Relaxed structures from a DFT study of Cu on Ba's site in BaTiO3 (P4mm)

They can include metastable forms and reference structures, such as a clean host or a free molecule. Learned potentials proposed many of the starting structures, and made any amorphous part.

A periodic cell (Ba11CuO36Ti12, charge -1), relaxed in r2SCAN:
60
Lattice="-3.972 -7.944 -4.1134 3.972 -7.944 4.1134 -7.944 3.972 4.1134" pbc="T T T"
Ti -5.924 -6.013 -2.19
O -1.988 -11.915 -1.992
O -3.968 -9.951 -1.971
O -5.975 -7.938 -1.968
O -1.953 -7.946 -1.969
O -7.94 -5.955 -1.993
O -3.967 -5.933 -1.973
O -1.983 -3.973 -1.998
Ba -0.017 -11.929 -0.014
Ba -3.978 -7.941 -0.023
Ba -0.007 -7.942 -0.007
Ba -7.968 -3.984 -0.024
Ba -3.976 -3.982 -0.011
O -2.005 -13.877 0.113
O -1.993 -9.923 0.139
O -9.917 -5.976 0.105
O -5.958 -5.966 0.137
O -1.982 -5.964 0.131
O -5.955 -1.983 0.122
O -1.994 -2.002 0.1
O -5.951 -9.923 0.162
Ti -10.001 -5.912 1.919
Ti -9.992 -2.029 1.925
Ti -1.961 -1.951 1.91
Ti -1.998 -9.951 1.978
Ti -5.973 -9.925 2.007
Ti -6.001 -5.963 1.974
Ti -2.004 -5.965 1.967
Ti -5.983 -1.98 1.969
O -1.979 -11.906 2.124
O -7.943 -9.93 2.126
O -3.973 -9.933 2.134
O 0.008 -9.919 2.123
O -5.955 -7.944 2.143
O -1.98 -7.935 2.134
O 2.023 -7.941 2.14
O -7.933 -5.958 2.115
O -3.959 -5.957 2.122
O 0.012 -5.967 2.123
O -5.952 -3.97 2.123
O -1.966 -3.963 2.114
O -7.927 -1.99 2.105
O -3.955 -1.981 2.104
O -5.95 0.001 2.128
O -5.987 -11.917 2.158
Ba -3.955 -3.959 4.017
Ba -3.968 -7.926 4.108
Ba 0.026 -7.941 4.098
Ba -0.018 -3.972 4.11
Ba -7.957 0.003 4.09
Ba -3.977 -0.013 4.104
O -5.941 -9.912 4.225
O -5.956 -5.944 4.248
O -5.953 -1.994 4.246
O -1.98 -5.949 4.255
Ti -5.962 -5.975 6.107
Ti -1.972 -5.958 6.11
Ti -5.973 -1.972 6.108
O -3.968 -5.967 6.234
Cu -3.975 -4.009 7.138

A periodic cell (Ba11CuO36Ti12, charge +1), relaxed in r2SCAN:
60
Lattice="-3.972 -7.944 -4.1134 3.972 -7.944 4.1134 -7.944 3.972 4.1134" pbc="T T T"
Ti -5.879 -6.018 -2.195
O -1.946 -11.952 -1.983
O -3.962 -9.963 -1.976
O -5.982 -7.93 -1.976
O -1.946 -7.945 -1.98
O -7.973 -5.919 -1.985
O -3.954 -5.915 -1.983
O -1.935 -3.932 -1.993
Ba -3.979 -7.944 -0.052
Ba -0.019 -11.941 -0.004
Ba -7.968 -3.982 -0.008
Ba -3.992 -3.986 -0.014
Ba -0.015 -3.953 -0.005
O -2.034 -13.853 0.136
O -1.994 -9.925 0.142
O -9.891 -6.007 0.133
O -5.97 -5.978 0.134
O -1.978 -5.97 0.117
O -5.966 -1.967 0.117
O -2.022 -2.022 0.106
O -5.981 -9.949 0.197
Ti -2.035 -5.984 1.944
Ti -10.012 -5.888 1.917
Ti -9.967 -2.054 1.919
Ti -5.995 -2.001 1.947
Ti -1.961 -1.947 1.89
Ti -1.992 -9.958 1.969
Ti 1.926 -10.005 1.994
Ti -5.901 -9.863 2.019
Ti -6.035 -5.95 1.956
Ti 1.911 -5.884 1.996
O -1.97 -11.882 2.133
O -4.002 -9.964 2.128
O 0.031 -9.885 2.111
O -6.002 -7.971 2.138
O -1.989 -7.944 2.129
O -7.921 -5.962 2.129
O -3.955 -5.982 2.096
O 0.042 -6.011 2.12
O -5.96 -3.971 2.089
O -1.961 -3.981 2.1
O -7.92 -1.984 2.124
O -3.971 -1.961 2.093
O -6 0.032 2.126
O -6.121 -11.916 2.287
O -7.939 -10.095 2.284
O 2.156 -7.944 2.274
Ba -3.962 -3.959 3.882
Ba -3.96 -7.922 4.102
Ba 0.03 -7.946 4.106
Ba -7.947 -3.974 4.093
Ba -0.018 -3.965 4.095
Ba -3.974 -0.022 4.095
O -5.904 -9.879 4.247
O -5.926 -5.93 4.267
O -2 -5.927 4.288
O -5.928 -2.012 4.27
Ti -1.901 -6.022 6.123
O -3.971 -5.794 6.382
Cu -3.974 -3.974 6.724

A periodic cell (Ba11CuO36Ti12, atomic moments summing to 0.9 μB), relaxed in r2SCAN:
60
Lattice="-3.972 -7.944 -4.1134 3.972 -7.944 4.1134 -7.944 3.972 4.1134" pbc="T T T"
Ti -5.898 -6.023 -2.188
O -1.966 -11.936 -1.986
O -3.962 -9.961 -1.971
O -5.979 -7.935 -1.97
O -1.944 -7.943 -1.973
O -7.963 -5.942 -1.981
O -3.962 -5.923 -1.977
O -1.963 -3.946 -1.997
Ba -0.024 -11.944 -0.012
Ba -3.984 -7.951 -0.035
Ba -0.005 -7.947 -0.003
Ba -7.963 -3.981 -0.02
Ba -3.99 -3.978 -0.01
Ba -0.02 -3.946 -0.018
O -2.024 -13.862 0.133
O -1.992 -9.926 0.141
O -9.897 -5.995 0.129
O -5.963 -5.972 0.137
O -1.981 -5.965 0.12
O -5.96 -1.972 0.122
O -2.015 -2.016 0.106
O -5.969 -9.94 0.174
Ti -10.015 -5.9 1.924
Ti -9.974 -2.045 1.925
Ti -1.968 -1.953 1.898
Ti -1.996 -9.961 1.974
Ti -5.929 -9.893 2.004
Ti -6.028 -5.959 1.967
Ti -2.024 -5.979 1.954
Ti -5.992 -1.991 1.958
O -1.973 -11.893 2.133
O -3.986 -9.942 2.132
O 0.019 -9.907 2.113
O -5.977 -7.959 2.142
O -1.984 -7.938 2.129
O -7.924 -5.959 2.128
O -3.952 -5.971 2.106
O 0.03 -5.982 2.117
O -5.956 -3.969 2.11
O -1.963 -3.973 2.108
O -7.923 -1.986 2.122
O -3.961 -1.97 2.105
O -5.977 0.018 2.13
O -6.041 -11.915 2.233
O -7.937 -10.015 2.22
O 2.08 -7.942 2.214
Ba -3.956 -3.961 3.927
Ba -3.959 -7.925 4.11
Ba 0.031 -7.944 4.1
Ba -0.018 -3.97 4.113
Ba -3.97 -0.019 4.103
O -5.916 -9.891 4.241
O -5.94 -5.94 4.252
O -1.991 -5.939 4.268
O -5.94 -1.999 4.256
Ti -5.995 -6.009 6.103
Ti -1.926 -5.996 6.11
Ti -6.013 -1.934 6.106
O -3.97 -5.87 6.322
Cu -3.973 -3.974 6.852

A periodic cell (Ba11CuO36Ti12, charge -1), relaxed in r2SCAN:
60
Lattice="-3.972 -7.944 -4.1134 3.972 -7.944 4.1134 -7.944 3.972 4.1134" pbc="T T T"
Ti -5.928 -6.029 -2.215
O -3.933 -9.951 -1.988
O -5.945 -7.933 -1.984
O -7.905 -5.962 -2.027
O -3.939 -5.936 -2.008
Ba -7.952 -3.995 -0.06
Ba -3.968 -7.963 -0.044
Ba -3.963 -3.99 -0.027
O -1.975 -13.906 0.076
O -5.931 -9.931 0.106
O -1.96 -9.931 0.104
O -9.92 -5.971 0.071
O -5.928 -5.962 0.101
O -1.968 -5.968 0.099
O -5.929 -1.994 0.085
O -1.9 -1.932 0.082
Ti -2.031 -9.974 1.947
Ti -9.991 -5.959 1.896
Ti -5.994 -5.988 1.942
Ti -2.007 -5.985 1.942
Ti -9.995 -2.086 1.882
Ti -5.984 -2.002 1.938
Ti -1.962 -1.977 1.937
Ti -6.031 -9.988 1.976
O -5.918 -11.909 2.071
O -1.945 -11.908 2.089
O -7.906 -9.911 2.052
O -3.92 -9.93 2.096
O 0.058 -9.929 2.092
O -9.905 -7.927 2.073
O -5.927 -7.932 2.102
O -1.946 -7.933 2.103
O -7.912 -5.955 2.07
O -3.925 -5.96 2.096
O 0.049 -5.959 2.083
O -9.879 -3.966 2.106
O -5.925 -3.964 2.101
O -1.946 -3.957 2.078
O -7.906 -1.99 2.07
O -3.916 -1.987 2.066
O -9.904 0.015 2.075
O -5.93 -0.004 2.094
Ba -7.969 -7.992 4.048
Ba -3.953 -7.956 4.069
Ba 0.022 -7.951 4.074
Ba -7.954 -3.983 4.07
Ba -3.954 -3.977 4.057
Ba 0.006 -3.986 4.073
Ba -7.96 -0.015 4.059
Ba -3.959 -0.016 4.062
O -5.931 -9.925 4.178
O -5.947 -5.964 4.187
O -1.957 -5.959 4.211
O -5.941 -1.988 4.2
Ti -6.008 -6.041 6.03
Ti -1.986 -5.955 6.075
Ti -5.971 -2.02 6.068
O -3.921 -5.946 6.196
O -5.897 -3.947 6.208
Cu -4.431 -4.493 7.562

A periodic cell (Ba11CuO36Ti12, charge -1), relaxed in r2SCAN:
60
Lattice="-3.972 -7.944 -4.1134 3.972 -7.944 4.1134 -7.944 3.972 4.1134" pbc="T T T"
Ti -5.962 -6.049 -2.158
O -1.966 -11.953 -2.026
O -3.927 -9.977 -1.983
O -7.868 -5.985 -2.041
O -3.923 -5.962 -1.977
O -1.964 -3.978 -2.027
O -5.947 -7.97 -1.921
Ba -7.971 -4.003 -0.059
Ba -3.971 -7.983 -0.028
Ba -3.96 -3.986 -0.029
O -1.89 -14.067 0.087
O -5.929 -9.974 0.101
O -1.962 -9.95 0.103
O -9.913 -6.007 0.061
O -5.932 -5.968 0.089
O -1.961 -5.988 0.106
O -5.943 -2.026 0.09
O -1.888 -1.871 0.089
Ti -2.03 -9.993 1.946
Ti -6.011 -5.991 1.946
Ti -2.025 -5.995 1.945
Ti -10.011 -5.94 1.887
Ti -10.012 -2.075 1.891
Ti -6.04 -9.992 1.971
O -7.908 -9.946 2.038
Ti -6.012 -2.002 1.951
Ti -1.985 -1.989 1.952
O -5.905 -11.944 2.067
O -1.94 -11.942 2.066
O -3.92 -9.96 2.093
O 0.051 -9.942 2.101
O -5.933 -7.967 2.088
O -1.954 -7.95 2.104
O -7.912 -5.987 2.067
O -3.929 -5.974 2.09
O 0.053 -5.988 2.102
O -9.879 -4 2.102
O -5.937 -3.997 2.106
O -1.942 -3.97 2.063
O -7.913 -2.012 2.073
O -3.916 -2.011 2.073
O -5.936 -0.032 2.086
Cu 3.011 -7.967 3.798
Ba -7.981 -8.012 4.059
Ba -3.973 -7.974 4.061
Ba -0.071 -7.97 4.098
Ba -7.963 -4.004 4.07
Ba -3.97 -3.993 4.06
Ba 0.007 -4.016 4.082
Ba -7.982 0.007 4.055
Ba -3.976 -0.028 4.066
O -5.945 -9.937 4.18
O -5.961 -6.007 4.179
O -1.971 -5.966 4.215
O -5.96 -1.99 4.179
Ti -5.994 -6.006 6.036
Ti -5.988 -2.004 6.038
Ti -2.078 -5.926 6.092
O -5.919 -3.992 6.116
O -3.941 -5.989 6.159

A periodic cell (Ba25CuO78Ti26, charge -1), relaxed in r2SCAN:
130
Lattice="11.9159 3.972 0 0 11.9159 -4.1134 3.972 0 12.3402" pbc="T T T"
Ti 5.931 9.93 -2.168
Ti 9.922 9.944 -2.166
Ti 1.921 9.978 -2.22
Ti 9.964 13.945 -2.222
O 1.98 7.942 -2.024
O 5.958 7.941 -2.009
O 3.975 9.93 -2.024
O 7.944 9.929 -2.015
O 11.914 9.925 -2.013
O 2.01 11.914 -1.991
O 5.96 11.914 -2.015
O 9.934 11.918 -2.026
O 7.948 13.903 -2.028
O 11.916 13.877 -1.99
Ba 7.951 11.925 -0.051
Ba 3.968 3.969 -0.029
Ba 7.969 3.965 -0.033
Ba 7.942 7.947 -0.033
Ba 11.91 7.916 -0.038
Ba 3.954 7.952 -0.044
Ba 3.964 11.916 -0.047
Ba 11.912 11.914 -0.038
O 1.992 1.997 0.079
O 5.956 1.981 0.095
O 1.981 5.959 0.101
O 5.955 5.959 0.102
O 9.916 5.969 0.082
O 1.978 9.933 0.121
O 5.955 9.931 0.108
O 9.929 9.934 0.103
O 9.933 13.904 0.123
Ti 1.927 1.934 1.89
Ti 5.948 1.981 1.938
Ti 1.983 5.935 1.943
Ti 9.969 5.903 1.892
Ti 5.969 5.953 1.944
Ti 5.956 9.924 1.948
Ti 9.929 9.909 1.946
Ti 1.975 9.921 1.951
Ti 9.928 13.895 1.952
O 3.976 1.98 2.086
O 1.982 3.972 2.088
O 5.956 3.973 2.097
O 9.903 3.974 2.123
O 3.974 5.958 2.099
O 7.944 5.956 2.088
O 11.916 5.983 2.121
O 1.986 7.942 2.106
O 5.958 7.946 2.103
O 9.931 7.946 2.092
O 3.975 9.93 2.102
O 7.942 9.929 2.102
O 11.916 9.931 2.101
O 5.958 11.915 2.102
O 9.927 11.914 2.108
O 11.916 13.901 2.113
Ba 3.968 11.913 4.032
Ba 3.959 3.955 4.06
Ba 7.943 3.966 4.07
Ba 11.911 3.969 4.056
Ba 3.967 7.942 4.075
Ba 7.95 7.932 4.071
Ba 11.911 7.935 4.072
Ba 7.936 11.911 4.082
Ba 11.917 11.912 4.079
O 1.976 1.98 4.235
O 5.957 1.984 4.221
O 9.931 5.949 4.239
O 5.956 5.954 4.222
O 5.957 9.929 4.235
O 9.928 9.924 4.227
O 13.9 9.921 4.223
O 9.928 13.897 4.23
O 13.901 13.902 4.239
Ti 5.955 1.985 6.062
Ti 9.924 5.948 6.068
Ti 5.95 5.956 6.065
Ti 13.889 5.953 6.064
Ti 5.949 9.927 6.092
Ti 9.925 9.924 6.07
Ti 13.898 9.921 6.065
Ti 9.922 13.895 6.072
Ti 13.901 13.897 6.093
O 3.973 1.984 6.215
O 7.94 1.986 6.22
O 5.955 3.969 6.217
O 9.931 3.97 6.23
O 13.898 3.971 6.223
O 3.971 5.955 6.216
O 7.94 5.953 6.22
O 11.915 5.957 6.227
O 5.954 7.939 6.218
O 9.926 7.943 6.223
O 13.901 7.942 6.221
O 3.97 9.925 6.215
O 7.94 9.935 6.218
O 11.916 9.926 6.216
O 5.921 11.912 6.229
O 9.931 11.912 6.22
O 13.901 11.911 6.218
O 11.918 13.904 6.218
Cu 3.952 11.887 7.17
Ba 3.967 3.966 8.199
Ba 7.936 3.966 8.203
Ba 11.918 3.969 8.2
Ba 7.939 7.942 8.2
Ba 11.914 7.939 8.203
Ba 3.966 7.969 8.193
Ba 7.904 11.915 8.192
Ba 11.911 11.914 8.203
O 5.954 1.979 8.347
O 5.952 5.955 8.332
O 9.928 5.955 8.344
O 5.963 9.915 8.308
O 9.927 9.929 8.329
O 13.902 9.926 8.329
O 13.891 13.889 8.306
O 13.901 5.953 8.353
Ti 5.94 1.985 10.205
Ti 5.944 5.975 10.176
Ti 9.922 5.953 10.186
Ti 13.9 5.958 10.208
O 3.973 1.981 10.328
O 7.942 1.974 10.33
O 5.955 3.97 10.33
O 9.927 3.969 10.336
O 13.929 3.972 10.346
O 11.918 5.948 10.334
O 7.944 5.957 10.329
O 13.901 7.944 10.332

A periodic cell (Ba25CuO78Ti26, charge +1), relaxed in r2SCAN:
130
Lattice="11.9159 3.972 0 0 11.9159 -4.1134 3.972 0 12.3402" pbc="T T T"
Ti 1.912 10.007 -2.201
Ti 9.912 9.995 -2.156
Ti 9.961 13.975 -2.208
Ti 5.92 9.93 -2.149
O 0.021 5.933 -2.001
O 1.994 7.906 -2.001
O 5.982 7.909 -2
O 4.007 9.916 -1.998
O 7.985 9.895 -2.007
O 2.019 11.911 -1.985
O 5.982 11.9 -2.006
O 9.949 11.882 -2.004
O 7.954 13.9 -2.001
O 11.922 13.865 -1.986
Ba 3.992 3.975 0
Ba 7.976 3.968 -0.004
Ba 3.969 7.941 -0.027
Ba 7.949 7.945 -0.019
Ba 11.921 7.908 -0.009
Ba 3.983 11.913 -0.046
Ba 7.961 11.92 -0.037
Ba 11.914 11.905 -0.018
O 2.042 2.027 0.119
O 5.968 1.98 0.107
O 1.992 5.945 0.105
O 5.974 5.955 0.11
O 9.893 6 0.119
O 1.978 9.927 0.109
O 5.979 9.92 0.103
O 9.94 9.919 0.11
O 9.942 13.91 0.132
Ti 1.945 1.941 1.909
Ti 2.003 5.917 1.947
Ti 9.992 5.911 1.906
Ti 1.976 9.89 1.932
Ti 5.982 9.9 1.937
Ti 9.948 9.895 1.95
Ti 5.96 1.981 1.951
Ti 5.997 5.942 1.952
Ti 9.939 13.882 1.956
O 3.995 1.977 2.11
O 1.988 3.99 2.11
O 5.964 3.978 2.104
O 9.911 3.974 2.127
O 3.968 5.971 2.109
O 7.935 5.959 2.114
O 11.923 5.991 2.127
O 1.985 7.966 2.11
O 5.967 7.957 2.11
O 9.937 7.963 2.115
O 3.981 9.931 2.083
O 7.945 9.935 2.112
O 11.918 9.94 2.11
O 5.975 11.933 2.086
O 9.928 11.936 2.116
O 11.923 13.915 2.12
Ba 3.978 11.916 3.874
Ba 3.972 3.957 4.065
Ba 7.955 3.973 4.083
Ba 11.914 3.975 4.073
Ba 3.978 7.937 4.064
Ba 7.969 7.93 4.075
Ba 11.919 7.947 4.084
Ba 7.958 11.912 4.068
Ba 11.924 11.906 4.071
O 1.979 1.996 4.233
O 5.975 1.997 4.222
O 5.956 5.966 4.241
O 9.933 9.944 4.247
O 13.909 9.941 4.248
O 9.938 5.964 4.252
O 5.937 9.959 4.259
O 9.936 13.903 4.25
O 13.934 13.934 4.271
Ti 5.979 1.97 6.05
Ti 5.968 5.91 6.076
Ti 9.936 5.945 6.079
Ti 13.894 5.935 6.054
Ti 6.037 9.859 6.096
Ti 9.986 9.928 6.085
Ti 13.94 9.878 6.084
Ti 13.849 13.83 6.103
Ti 9.937 13.896 6.082
O 3.98 2.01 6.203
O 7.942 2.008 6.232
O 5.962 3.992 6.228
O 9.936 3.996 6.239
O 13.895 3.992 6.203
O 3.973 5.967 6.235
O 7.933 5.987 6.231
O 11.923 5.983 6.236
O 5.913 7.986 6.226
O 9.921 7.978 6.236
O 13.902 7.968 6.233
O 7.911 9.989 6.222
O 11.918 9.958 6.23
O 9.948 11.935 6.239
O 13.953 11.961 6.228
O 11.95 13.946 6.222
O 3.976 10.088 6.377
O 5.804 11.905 6.382
Cu 3.983 11.91 6.71
Ba 3.975 3.971 8.197
Ba 7.949 3.979 8.196
Ba 11.916 3.975 8.188
Ba 7.953 7.938 8.217
Ba 11.91 7.948 8.208
Ba 3.974 7.981 8.221
Ba 7.921 11.91 8.227
Ba 11.908 11.905 8.23
O 5.96 5.953 8.346
O 9.933 9.922 8.344
O 13.916 9.927 8.336
O 13.861 13.856 8.344
O 5.941 1.955 8.377
O 9.938 5.949 8.357
O 13.937 5.925 8.375
O 6.007 9.882 8.352
Ti 6.027 2.052 10.215
Ti 5.914 6.025 10.191
Ti 9.877 5.951 10.198
Ti 13.838 6.022 10.214
O 7.928 1.932 10.337
O 5.923 3.908 10.337
O 9.926 3.946 10.349
O 7.961 5.925 10.337
O 11.963 5.891 10.335
O 13.964 7.883 10.334
O 3.988 1.813 10.491
O 14.077 3.965 10.499

A periodic cell (Ba25CuO78Ti26, atomic moments summing to 1 μB), relaxed in r2SCAN:
130
Lattice="11.9159 3.972 0 0 11.9159 -4.1134 3.972 0 12.3402" pbc="T T T"
Ti 5.917 9.931 -2.158
Ti 1.91 9.996 -2.209
Ti 9.912 9.981 -2.16
Ti 9.959 13.963 -2.219
O 1.984 7.923 -2.006
O 5.966 7.926 -2.003
O 3.989 9.923 -2.007
O 7.962 9.913 -2.011
O 11.922 9.915 -2.003
O 2.013 11.913 -1.985
O 5.972 11.908 -2.008
O 9.94 11.899 -2.012
O 7.95 13.9 -2.013
O 11.914 13.87 -1.987
Ba 3.979 3.974 -0.012
Ba 7.972 3.971 -0.022
Ba 3.962 7.947 -0.033
Ba 7.945 7.948 -0.027
Ba 11.915 7.913 -0.023
Ba 3.972 11.914 -0.048
Ba 7.956 11.924 -0.042
Ba 11.91 11.912 -0.024
O 2.022 2.016 0.108
O 5.961 1.981 0.101
O 1.986 5.953 0.104
O 5.963 5.96 0.105
O 9.9 5.99 0.108
O 1.977 9.929 0.112
O 5.967 9.927 0.102
O 9.934 9.929 0.107
O 9.936 13.907 0.127
Ti 1.937 1.934 1.901
Ti 5.952 1.98 1.945
Ti 1.996 5.92 1.945
Ti 5.989 5.946 1.947
Ti 9.983 5.903 1.899
Ti 1.975 9.902 1.936
Ti 5.971 9.911 1.937
Ti 9.941 9.897 1.946
Ti 9.934 13.886 1.951
O 3.987 1.979 2.102
O 1.987 3.984 2.104
O 5.958 3.975 2.102
O 9.907 3.975 2.125
O 3.973 5.965 2.103
O 7.939 5.959 2.105
O 11.92 5.986 2.125
O 5.966 7.95 2.104
O 1.986 7.954 2.106
O 9.934 7.958 2.107
O 3.98 9.931 2.087
O 7.944 9.932 2.107
O 11.919 9.938 2.107
O 5.966 11.92 2.09
O 9.927 11.925 2.111
O 11.921 13.907 2.116
Ba 3.973 11.909 3.933
Ba 3.967 3.953 4.06
Ba 7.95 3.965 4.075
Ba 11.91 3.968 4.065
Ba 3.976 7.936 4.066
Ba 7.964 7.923 4.071
Ba 11.917 7.936 4.077
Ba 7.951 11.909 4.072
Ba 11.921 11.904 4.071
O 1.978 1.985 4.233
O 5.966 1.988 4.222
O 5.958 5.955 4.235
O 9.937 5.953 4.248
O 5.952 9.94 4.246
O 9.935 9.929 4.241
O 13.906 9.927 4.238
O 9.933 13.898 4.241
O 13.92 13.912 4.253
Ti 5.968 1.977 6.054
Ti 5.959 5.928 6.07
Ti 9.931 5.943 6.073
Ti 13.89 5.943 6.054
Ti 6.006 9.884 6.088
Ti 9.962 9.924 6.079
Ti 13.918 9.895 6.074
Ti 9.93 13.895 6.077
Ti 13.873 13.857 6.094
O 3.977 1.997 6.206
O 7.94 1.997 6.226
O 5.959 3.978 6.223
O 9.934 3.98 6.235
O 13.898 3.978 6.207
O 3.974 5.957 6.225
O 7.938 5.968 6.227
O 11.921 5.969 6.232
O 5.938 7.962 6.218
O 9.928 7.957 6.23
O 13.902 7.952 6.227
O 11.922 9.941 6.223
O 7.93 9.955 6.217
O 9.941 11.921 6.229
O 13.926 11.933 6.221
O 11.934 13.916 6.216
O 3.977 10.007 6.31
O 5.876 11.908 6.315
Cu 3.974 11.907 6.84
Ba 3.97 3.971 8.201
Ba 7.944 3.973 8.197
Ba 11.919 3.969 8.194
Ba 7.946 7.94 8.207
Ba 11.91 7.947 8.206
Ba 3.971 7.979 8.2
Ba 7.911 11.914 8.207
Ba 11.905 11.908 8.216
O 5.954 5.955 8.344
O 5.99 9.895 8.34
O 9.927 9.927 8.337
O 13.907 9.928 8.335
O 13.868 13.867 8.328
O 5.947 1.966 8.362
O 13.92 5.938 8.364
O 9.932 5.952 8.352
Ti 5.991 2.031 10.207
Ti 5.924 6.015 10.188
Ti 9.895 5.953 10.194
Ti 13.86 6.002 10.21
O 7.934 1.956 10.331
O 5.939 3.937 10.334
O 9.926 3.958 10.343
O 7.948 5.939 10.335
O 11.937 5.923 10.332
O 13.93 7.912 10.332
O 3.978 1.891 10.429
O 13.989 3.964 10.433

A periodic cell (Ba11CuO36Ti12, net moment 1 μB), relaxed in HSE06:
60
Lattice="-3.972 -7.944 -4.1134 3.972 -7.944 4.1134 -7.944 3.972 4.1134" pbc="T T T"
Ti -5.896 -6.028 -2.199
O -1.962 -11.944 -1.972
O -3.957 -9.957 -1.961
O -5.985 -7.931 -1.96
O -1.944 -7.944 -1.963
O -7.97 -5.942 -1.978
O -3.961 -5.923 -1.966
O -1.96 -3.938 -1.986
Ba -3.982 -7.946 -0.044
Ba -7.977 -3.983 -0.033
Ba -3.99 -3.979 -0.03
O -1.98 -5.967 0.144
O -5.962 -1.971 0.148
O -2.022 -2.022 0.135
O -2.029 -13.857 0.166
O -5.964 -9.933 0.202
O -1.992 -9.926 0.169
O -9.891 -6.001 0.158
O -5.966 -5.973 0.165
Ti -2.029 -5.983 1.932
Ti -10.023 -5.9 1.907
Ti -9.983 -2.051 1.909
Ti -6.002 -1.993 1.939
Ti -1.973 -1.955 1.884
Ti -1.996 -9.965 1.957
Ti -5.931 -9.89 1.988
Ti -6.037 -5.958 1.95
O -1.976 -11.882 2.139
O -3.984 -9.943 2.137
O 0.024 -9.905 2.121
O -5.971 -7.961 2.143
O -1.984 -7.934 2.135
O -7.909 -5.957 2.137
O -3.942 -5.966 2.113
O 0.037 -5.982 2.125
O -5.949 -3.967 2.108
O -1.967 -3.973 2.115
O -7.914 -1.987 2.128
O -3.957 -1.971 2.109
O -5.975 0.02 2.127
O -6.033 -11.915 2.229
O -7.931 -10.011 2.227
O 2.078 -7.94 2.219
Ba -3.967 -3.958 3.9
Ba -7.959 -7.977 4.088
Ba -3.971 -7.924 4.094
Ba 0.038 -7.945 4.073
Ba -7.94 -3.971 4.096
Ba -0.018 -3.974 4.085
Ba -7.958 0.028 4.082
Ba -3.988 -0.019 4.089
O -5.909 -9.889 4.273
O -5.94 -5.941 4.274
O -1.987 -5.943 4.291
O -5.939 -1.996 4.28
Ti -5.999 -6.011 6.076
Ti -1.926 -6.002 6.088
Ti -6.019 -1.932 6.082
O -3.967 -5.878 6.324
Cu -3.972 -3.976 6.801

A periodic cell (Ba11CuO36Ti12, charge -1), relaxed in HSE06:
60
Lattice="-3.972 -7.944 -4.1134 3.972 -7.944 4.1134 -7.944 3.972 4.1134" pbc="T T T"
Ti -5.925 -6.02 -2.206
O -1.984 -11.919 -1.985
O -3.964 -9.95 -1.963
O -5.982 -7.936 -1.961
O -1.951 -7.945 -1.96
O -7.943 -5.955 -1.988
O -3.964 -5.934 -1.963
O -1.984 -3.968 -1.989
Ba -3.986 -7.951 -0.033
Ba -7.97 -3.978 -0.038
Ba -3.985 -3.972 -0.028
O -2.008 -13.876 0.143
O -9.911 -5.978 0.136
O -5.954 -1.981 0.148
O -1.999 -2.007 0.128
O -5.949 -9.922 0.187
O -1.99 -9.923 0.169
O -5.955 -5.965 0.167
O -1.984 -5.965 0.157
Ti -2.009 -5.966 1.949
Ti -10.014 -5.91 1.902
Ti -10 -2.035 1.903
Ti -5.991 -1.985 1.947
Ti -1.969 -1.953 1.894
Ti -2 -9.957 1.961
Ti -5.98 -9.927 1.981
Ti -6.01 -5.961 1.958
O -5.964 -11.917 2.138
O -1.978 -11.902 2.129
O -7.934 -9.913 2.117
O -3.965 -9.933 2.141
O 0.014 -9.922 2.128
O -5.948 -7.941 2.147
O -1.979 -7.933 2.137
O 2.009 -7.939 2.132
O -7.922 -5.955 2.123
O -3.948 -5.956 2.129
O 0.02 -5.965 2.127
O -5.944 -3.969 2.129
O -1.969 -3.965 2.119
O -7.917 -1.99 2.117
O -3.95 -1.981 2.115
O -5.949 0 2.13
Ba -3.968 -3.959 4.016
Ba -7.96 -7.958 4.079
Ba -3.976 -7.935 4.093
Ba 0.025 -7.946 4.071
Ba -7.941 -3.973 4.09
Ba -0.011 -3.969 4.083
Ba -7.954 0.012 4.07
Ba -3.984 -0.01 4.088
O -5.939 -9.911 4.252
O -5.957 -5.952 4.27
O -1.976 -5.953 4.279
O -5.955 -1.986 4.269
Ti -5.966 -5.974 6.076
Ti -1.978 -5.961 6.082
Ti -5.978 -1.972 6.076
O -3.963 -5.978 6.224
Cu -3.979 -4.001 7.177

A periodic cell (Ba11CuO36Ti12, net moment 1 μB), relaxed in DD-RSH-CAM:
60
Lattice="-3.972 -7.944 -4.1134 3.972 -7.944 4.1134 -7.944 3.972 4.1134" pbc="T T T"
Ti -5.906 -6.021 -2.202
O -1.969 -11.948 -1.984
O -3.956 -9.957 -1.968
O -5.983 -7.929 -1.967
O -1.95 -7.945 -1.967
O -7.973 -5.946 -1.98
O -3.964 -5.925 -1.968
O -1.968 -3.936 -1.992
Ba -3.983 -7.948 -0.047
Ba -7.978 -3.986 -0.041
Ba -3.99 -3.977 -0.033
O -2.021 -2.018 0.142
O -2.029 -13.861 0.169
O -5.96 -9.932 0.221
O -1.993 -9.924 0.182
O -9.894 -6.004 0.165
O -5.963 -5.973 0.177
O -1.983 -5.97 0.158
O -5.964 -1.973 0.155
Ti -6.028 -5.96 1.949
Ti -2.025 -5.981 1.932
Ti -10.016 -5.904 1.908
Ti -9.983 -2.049 1.911
Ti -6.001 -1.992 1.931
Ti -1.972 -1.952 1.885
Ti -1.998 -9.958 1.956
Ti -5.929 -9.891 1.993
O -1.974 -11.879 2.137
O -3.982 -9.941 2.14
O 0.026 -9.904 2.119
O -5.97 -7.96 2.147
O -1.98 -7.932 2.133
O -7.903 -5.957 2.13
O -3.939 -5.963 2.116
O 0.04 -5.982 2.12
O -5.948 -3.967 2.109
O -1.966 -3.973 2.113
O -7.913 -1.989 2.122
O -3.958 -1.973 2.11
O -5.976 0.019 2.13
O -6.037 -11.916 2.225
O -7.928 -10.017 2.222
O 2.08 -7.941 2.215
Ba -3.958 -3.956 3.893
Ba -7.97 -7.976 4.077
Ba -3.965 -7.925 4.092
Ba 0.031 -7.946 4.074
Ba -7.947 -3.974 4.08
Ba -0.014 -3.97 4.083
Ba -7.97 0.025 4.067
Ba -3.978 -0.018 4.081
O -5.912 -9.889 4.282
O -5.941 -5.943 4.287
O -1.984 -5.943 4.304
O -5.942 -1.995 4.289
Ti -5.999 -6.01 6.077
Ti -1.932 -6.002 6.087
Ti -6.016 -1.937 6.079
O -3.967 -5.874 6.321
Cu -3.973 -3.977 6.819
